Relaxed structures: Ga4AlP4As

Films of Ga4AlP4As with (100) faces were cut to different thicknesses. Each has the bulk's composition, and bare surfaces. Indices refer to the conventional cell of the ordered crystal (I-4m2). The in-plane lattice was held at the bulk's, and all atoms relaxed.

The (100) surface of Ga4AlP4As (I-4m2), 3.9 Å film, relaxed in HSE06:
20
Lattice="27.5231 0 0 0 3.8987 0 0 0 14.9423" pbc="T T F"
As 20.727 0 3.894
Ga 21.769 1.949 4.863
Ga 19.064 0 5.626
P 26.881 0 5.634
Ga 24.628 0 5.99
P 14.875 0 6.235
P 23.449 1.949 6.404
Ga 16.106 1.949 6.483
P 18.375 1.949 6.676
Al 27.43 1.949 6.768
Al 13.668 0 8.175
P 4.614 0 8.267
Ga 2.344 0 8.459
P 9.687 0 8.538
P 1.113 1.949 8.707
Ga 10.867 1.949 8.952
Ga 5.303 1.949 9.316
P 13.12 1.949 9.308
Ga 8.008 0 10.079
As 6.965 1.949 11.049

The (100) surface of Ga4AlP4As (I-4m2), 3.9 Å film, relaxed in PBEsol:
20
Lattice="27.3934 0 0 0 3.8846 0 0 0 14.9423" pbc="T T F"
As 20.679 0 4.296
Ga 21.686 1.942 5.308
P 26.684 0 5.657
Ga 18.993 0 5.997
P 14.829 0 6.228
Ga 24.495 0 6.301
Ga 16.036 1.942 6.614
Al 27.266 1.942 6.799
P 23.356 1.942 6.86
P 18.274 1.942 7.041
P 4.577 0 7.902
P 9.66 0 8.083
Al 13.569 0 8.143
Ga 2.34 0 8.328
Ga 10.799 1.942 8.642
P 1.133 1.942 8.714
Ga 5.296 1.942 8.945
P 12.987 1.942 9.285
Ga 7.99 0 9.634
As 6.982 1.942 10.646

The (100) surface of Ga4AlP4As (I-4m2), 3.9 Å film, relaxed in r2SCAN:
20
Lattice="27.4638 0 0 0 3.8916 0 0 0 14.9423" pbc="T T F"
As 20.683 0 3.901
Ga 21.715 1.946 4.869
Ga 19.033 0 5.633
P 26.806 0 5.644
Ga 24.56 0 5.999
P 14.863 0 6.25
P 23.385 1.946 6.409
Ga 16.086 1.946 6.497
P 18.349 1.946 6.677
Al 27.365 1.946 6.769
Al 13.633 0 8.173
P 4.617 0 8.265
Ga 2.354 0 8.446
P 9.653 0 8.533
P 1.131 1.946 8.693
Ga 10.828 1.946 8.943
Ga 5.301 1.946 9.31
P 13.074 1.946 9.298
Ga 7.983 0 10.073
As 6.951 1.946 11.041

The (100) surface of Ga4AlP4As (I-4m2), 5.8 Å film, relaxed in HSE06:
30
Lattice="27.5231 0 0 0 3.8987 0 0 0 16.8846" pbc="T T F"
As 20.635 0 6.203
P 4.031 0 6.313
P 9.69 0 6.313
P 15.155 0 6.336
P 26.154 0 6.311
Ga 5.208 1.949 6.82
Ga 10.857 1.949 6.849
Ga 21.89 1.949 6.835
Al 27.297 1.949 6.837
Ga 16.315 1.949 6.871
Ga 2.894 0 8.442
Ga 8.553 0 8.442
Al 13.992 0 8.442
Ga 19.481 0 8.442
Ga 25.01 0 8.442
P 1.504 1.949 8.442
As 7.052 1.949 8.442
P 12.606 1.949 8.442
P 18.084 1.949 8.442
P 23.616 1.949 8.442
Ga 10.857 1.949 10.036
Ga 16.315 1.949 10.013
Ga 21.89 1.949 10.049
Al 27.297 1.949 10.047
Ga 5.208 1.949 10.065
P 15.155 0 10.549
P 4.031 0 10.572
P 9.69 0 10.571
P 26.154 0 10.574
As 20.635 0 10.682

The (100) surface of Ga4AlP4As (I-4m2), 5.8 Å film, relaxed in PBEsol:
30
Lattice="27.3934 0 0 0 3.8846 0 0 0 16.8846" pbc="T T F"
As 20.527 0 6.2
P 4.005 0 6.308
P 9.635 0 6.306
P 15.082 0 6.323
P 26.008 0 6.302
Ga 5.18 1.942 6.837
Ga 10.8 1.942 6.863
Ga 16.235 1.942 6.89
Ga 21.779 1.942 6.852
Al 27.161 1.942 6.85
Ga 2.902 0 8.442
Ga 8.538 0 8.442
Al 13.946 0 8.442
Ga 19.407 0 8.442
Ga 24.903 0 8.442
P 1.514 1.942 8.442
As 7.032 1.942 8.442
P 12.553 1.942 8.442
P 18.012 1.942 8.442
P 23.51 1.942 8.442
Ga 5.18 1.942 10.048
Ga 10.8 1.942 10.021
Ga 16.235 1.942 9.995
Ga 21.779 1.942 10.032
Al 27.161 1.942 10.035
P 4.005 0 10.577
P 9.635 0 10.578
P 15.082 0 10.561
P 26.008 0 10.582
As 20.527 0 10.685

The (100) surface of Ga4AlP4As (I-4m2), 5.8 Å film, relaxed in r2SCAN:
30
Lattice="27.4638 0 0 0 3.8916 0 0 0 16.8846" pbc="T T F"
As 20.594 0 6.207
P 4.023 0 6.316
P 9.665 0 6.315
P 15.13 0 6.337
P 26.093 0 6.312
Ga 5.195 1.946 6.822
Ga 21.842 1.946 6.837
Al 27.239 1.946 6.83
Ga 10.827 1.946 6.851
Ga 16.284 1.946 6.875
Ga 2.889 0 8.442
Ga 8.533 0 8.442
Al 13.959 0 8.442
Ga 19.443 0 8.442
Ga 24.954 0 8.442
P 1.501 1.946 8.442
As 7.035 1.946 8.442
P 12.572 1.946 8.442
P 18.051 1.946 8.442
P 23.563 1.946 8.442
Ga 10.827 1.946 10.033
Ga 16.284 1.946 10.009
Ga 21.842 1.946 10.047
Ga 5.195 1.946 10.062
Al 27.239 1.946 10.054
P 15.13 0 10.547
P 4.023 0 10.569
P 9.665 0 10.569
P 26.093 0 10.573
As 20.594 0 10.677

The (100) surface of Ga4AlP4As (I-4m2), 7.8 Å film, relaxed in HSE06:
40
Lattice="27.5231 0 0 0 3.8987 0 0 0 18.8269" pbc="T T F"
P 9.657 0 6.135
P 15.225 0 6.194
P 3.902 0 6.342
As 20.744 0 6.252
P 26.132 0 6.481
Ga 10.777 1.949 6.772
Ga 5.065 1.949 6.883
Ga 16.309 1.949 6.877
Ga 21.904 1.949 7.061
Al 27.23 1.949 7.107
Ga 8.428 0 8.161
Al 13.906 0 8.152
Ga 19.399 0 8.328
P 12.545 1.949 8.29
Ga 2.811 0 8.448
As 6.969 1.949 8.367
P 18.03 1.949 8.447
Ga 24.936 0 8.528
P 1.452 1.949 8.647
P 23.572 1.949 8.684
P 9.81 0 10.143
P 15.214 0 10.18
Ga 11.174 1.949 10.299
P 4.268 0 10.38
Ga 16.573 1.949 10.378
As 20.73 0 10.46
P 26.306 0 10.537
Ga 5.637 1.949 10.499
Al 0.145 1.949 10.675
Ga 22.19 1.949 10.666
Al 13.469 0 11.72
Ga 8.142 0 11.766
Ga 18.826 0 11.944
Ga 2.547 0 11.95
Ga 24.538 0 12.055
P 12.371 1.949 12.346
P 17.663 1.949 12.485
P 1.464 1.949 12.633
As 6.983 1.949 12.575
P 23.419 1.949 12.692

The (100) surface of Ga4AlP4As (I-4m2), 7.8 Å film, relaxed in PBEsol:
40
Lattice="27.3934 0 0 0 3.8846 0 0 0 18.8269" pbc="T T F"
P 9.587 0 6.123
P 15.167 0 6.162
As 20.661 0 6.254
P 3.853 0 6.363
P 25.991 0 6.497
Ga 10.703 1.942 6.779
Ga 5.017 1.942 6.917
Ga 16.237 1.942 6.879
Ga 21.807 1.942 7.088
Al 27.095 1.942 7.151
Al 13.85 0 8.123
Ga 8.391 0 8.159
Ga 19.325 0 8.325
P 12.486 1.942 8.27
As 6.935 1.942 8.372
P 17.963 1.942 8.434
Ga 2.807 0 8.484
Ga 24.827 0 8.554
P 1.457 1.942 8.682
P 23.47 1.942 8.707
P 9.773 0 10.12
P 15.154 0 10.145
Ga 11.131 1.942 10.273
Ga 16.504 1.942 10.343
P 4.266 0 10.393
As 20.632 0 10.455
Ga 5.629 1.942 10.502
P 26.183 0 10.557
Al 0.154 1.942 10.704
Ga 22.087 1.942 10.668
Ga 8.111 0 11.739
Al 13.398 0 11.676
Ga 2.54 0 11.948
Ga 18.714 0 11.91
Ga 24.4 0 12.048
P 12.295 1.942 12.33
P 17.55 1.942 12.464
As 6.964 1.942 12.573
P 1.471 1.942 12.665
P 23.284 1.942 12.703

The (100) surface of Ga4AlP4As (I-4m2), 7.8 Å film, relaxed in r2SCAN:
40
Lattice="27.4638 0 0 0 3.8916 0 0 0 18.8269" pbc="T T F"
P 9.624 0 6.137
P 15.207 0 6.186
As 20.709 0 6.265
P 3.884 0 6.36
P 26.07 0 6.498
Ga 10.742 1.946 6.766
Ga 5.046 1.946 6.891
Ga 16.286 1.946 6.866
Ga 21.863 1.946 7.065
Al 27.174 1.946 7.11
Al 13.876 0 8.138
Ga 8.406 0 8.164
Ga 19.363 0 8.333
P 12.513 1.946 8.272
As 6.951 1.946 8.362
P 17.998 1.946 8.436
Ga 2.806 0 8.468
Ga 24.882 0 8.544
P 1.45 1.946 8.657
P 23.52 1.946 8.69
P 9.789 0 10.137
P 15.181 0 10.17
Ga 11.15 1.946 10.283
P 4.266 0 10.39
Ga 16.537 1.946 10.359
As 20.683 0 10.465
Ga 5.631 1.946 10.494
P 26.245 0 10.555
Al 0.144 1.946 10.689
Ga 22.138 1.946 10.663
Al 13.443 0 11.717
Ga 8.132 0 11.762
Ga 18.778 0 11.936
Ga 2.554 0 11.961
Ga 24.474 0 12.061
P 12.338 1.946 12.329
P 17.616 1.946 12.467
P 1.475 1.946 12.641
As 6.977 1.946 12.562
P 23.356 1.946 12.69
